Cubic Ti6IrAu from first principles

The starting structure is that of Nb3Pt (Pm-3n), with Pt replaced by equal parts of Ir and Au and Nb replaced by Ti in one ordered arrangement.

The geometry is from PBEsol (GPAW, 550 eV cutoff) under symmetry constraints. Values from the machine-learned potential PET-MAD-S 1.6 follow a separate relaxation.

Computing times, on virtual CPUs of a shared server
Method | k-points | One run
PBEsol (GPAW) | 7×7×7 | 5.3 min on 2 CPUs
PET-MAD-S 1.6 | n/a | under 1 s on 1 CPU
One run is the wall time to compute the 8-atom cell from scratch, at fixed geometry with those k-points, plus any analysis of its bands, orbitals and charges, which differs between methods.

The density of states is a broadened average over interpolated bands, and can be 20% or more from the value at the Fermi level itself. The k-mesh alone can make changes of about 3% in the density of states, so its trend here is hardly resolved.

data_Ti6IrAu
_symmetry_space_group_name_H-M 'Pm-3'
_symmetry_Int_Tables_number 200
_cell_length_a 4.998
_cell_length_b 4.998
_cell_length_c 4.998
_cell_angle_alpha 90
_cell_angle_beta 90
_cell_angle_gamma 90
loop_
_atom_site_label
_atom_site_fract_x
_atom_site_fract_y
_atom_site_fract_z
Ti1 0 0.5 0.2539
Ir1 0.5 0.5 0.5
Au1 0 0 0

Property | Method and value
Formation energy (eV/atom) | PBEsol gives −0.486, PET-MAD-S 1.6 gives −0.519
Volume per atom (Å³) | PBEsol gives 15.61, PET-MAD-S 1.6 gives 16.15
Bulk modulus (GPa) | PET-MAD-S 1.6 gives 136
Density of states at E_F (states/eV per atom) | PBEsol gives 1.23

It has no band gap in PBEsol, and the states at the Fermi level are mainly Ti d.

At 0 K, PET-MAD-S 1.6 finds no imaginary vibration in a supercell of 64 atoms.